Relaxed structures: LaNiGe

In LaNiGe, every Ni atom was replaced by Rh, Ir or Au. Each began in the structure of LaNiGe, and the atoms and the lattice relaxed within its symmetry.

LaNiGe (P-6m2), relaxed in PBEsol (our DFT code):
{"group": "P-6m2", "cell": {"a": 4.106, "c": 4.218}, "sites": [["Ge", "1d", "1/3", "2/3", 0.5], ["La", "1e", "2/3", "1/3", 0], ["Ni", "1b", 0, 0, 0.5]]}

LaNiGe (P-6m2), relaxed in optPBE-vdW (VASP):
{"group": "P-6m2", "cell": {"a": 4.186, "c": 4.274}, "sites": [["Ge", "1d", "1/3", "2/3", 0.5], ["La", "1e", "2/3", "1/3", 0], ["Ni", "1b", 0, 0, 0.5]]}

LaNiGe (P-6m2), relaxed in HSE06 (our DFT code):
{"group": "P-6m2", "cell": {"a": 4.123, "c": 4.33}, "sites": [["Ge", "1d", "1/3", "2/3", 0.5], ["La", "1e", "2/3", "1/3", 0], ["Ni", "1b", 0, 0, 0.5]]}

LaNiGe (P-6m2), relaxed in HISS+SOC (our DFT code):
{"group": "P-6m2", "cell": {"a": 4.114, "c": 4.33}, "sites": [["Ge", "1d", "1/3", "2/3", 0.5], ["La", "1e", "2/3", "1/3", 0], ["Ni", "1b", 0, 0, 0.5]]}

LaRhGe (P-6m2), relaxed in PBEsol (our DFT code):
{"group": "P-6m2", "cell": {"a": 4.294, "c": 4.04}, "sites": [["Ge", "1d", "1/3", "2/3", 0.5], ["La", "1e", "2/3", "1/3", 0], ["Rh", "1b", 0, 0, 0.5]]}

LaRhGe (P-6m2), relaxed in optPBE-vdW (VASP):
{"group": "P-6m2", "cell": {"a": 4.361, "c": 4.124}, "sites": [["Ge", "1d", "1/3", "2/3", 0.5], ["La", "1e", "2/3", "1/3", 0], ["Rh", "1b", 0, 0, 0.5]]}

LaRhGe (P-6m2), relaxed in HSE06 (our DFT code):
{"group": "P-6m2", "cell": {"a": 4.314, "c": 4.114}, "sites": [["Ge", "1d", "1/3", "2/3", 0.5], ["La", "1e", "2/3", "1/3", 0], ["Rh", "1b", 0, 0, 0.5]]}

LaRhGe (P-6m2), relaxed in HISS+SOC (our DFT code):
{"group": "P-6m2", "cell": {"a": 4.305, "c": 4.125}, "sites": [["Ge", "1d", "1/3", "2/3", 0.5], ["La", "1e", "2/3", "1/3", 0], ["Rh", "1b", 0, 0, 0.5]]}

LaIrGe (P-6m2), relaxed in PBEsol (our DFT code):
{"group": "P-6m2", "cell": {"a": 4.303, "c": 4.045}, "sites": [["Ge", "1d", "1/3", "2/3", 0.5], ["Ir", "1b", 0, 0, 0.5], ["La", "1e", "2/3", "1/3", 0]]}

LaIrGe (P-6m2), relaxed in optPBE-vdW (VASP):
{"group": "P-6m2", "cell": {"a": 4.363, "c": 4.144}, "sites": [["Ge", "1d", "1/3", "2/3", 0.5], ["Ir", "1b", 0, 0, 0.5], ["La", "1e", "2/3", "1/3", 0]]}

LaIrGe (P-6m2), relaxed in HSE06 (our DFT code):
{"group": "P-6m2", "cell": {"a": 4.271, "c": 4.255}, "sites": [["Ge", "1d", "1/3", "2/3", 0.5], ["Ir", "1b", 0, 0, 0.5], ["La", "1e", "2/3", "1/3", 0]]}

LaIrGe (P-6m2), relaxed in HISS+SOC (our DFT code):
{"group": "P-6m2", "cell": {"a": 4.246, "c": 4.306}, "sites": [["Ge", "1d", "1/3", "2/3", 0.5], ["Ir", "1b", 0, 0, 0.5], ["La", "1e", "2/3", "1/3", 0]]}

LaAuGe (P-6m2), relaxed in optPBE-vdW (VASP):
{"group": "P-6m2", "cell": {"a": 4.499, "c": 4.203}, "sites": [["Au", "1b", 0, 0, 0.5], ["Ge", "1d", "1/3", "2/3", 0.5], ["La", "1e", "2/3", "1/3", 0]]}

LaAuGe (P-6m2), relaxed in HISS+SOC (our DFT code):
{"group": "P-6m2", "cell": {"a": 4.407, "c": 4.269}, "sites": [["Au", "1b", 0, 0, 0.5], ["Ge", "1d", "1/3", "2/3", 0.5], ["La", "1e", "2/3", "1/3", 0]]}

LaRhGe (P-6m2), held on the lattice of LaNiGe, relaxed in r2SCAN (our DFT code):
{"group": "P-6m2", "cell": {"a": 4.129, "c": 4.32}, "sites": [["Ge", "1d", "1/3", "2/3", 0.5], ["La", "1e", "2/3", "1/3", 0], ["Rh", "1b", 0, 0, 0.5]]}

LaRhGe (P-6m2), held on the lattice of LaNiGe, relaxed in PBEsol (our DFT code):
{"group": "P-6m2", "cell": {"a": 4.106, "c": 4.218}, "sites": [["Ge", "1d", "1/3", "2/3", 0.5], ["La", "1e", "2/3", "1/3", 0], ["Rh", "1b", 0, 0, 0.5]]}

LaRhGe (P-6m2), held on the lattice of LaNiGe, relaxed in optPBE-vdW (VASP):
{"group": "P-6m2", "cell": {"a": 4.186, "c": 4.274}, "sites": [["Ge", "1d", "1/3", "2/3", 0.5], ["La", "1e", "2/3", "1/3", 0], ["Rh", "1b", 0, 0, 0.5]]}

LaRhGe (P-6m2), held on the lattice of LaNiGe, relaxed in HSE06 (our DFT code):
{"group": "P-6m2", "cell": {"a": 4.123, "c": 4.33}, "sites": [["Ge", "1d", "1/3", "2/3", 0.5], ["La", "1e", "2/3", "1/3", 0], ["Rh", "1b", 0, 0, 0.5]]}

LaRhGe (P-6m2), held on the lattice of LaNiGe, relaxed in HISS+SOC (our DFT code):
{"group": "P-6m2", "cell": {"a": 4.115, "c": 4.33}, "sites": [["Ge", "1d", "1/3", "2/3", 0.5], ["La", "1e", "2/3", "1/3", 0], ["Rh", "1b", 0, 0, 0.5]]}
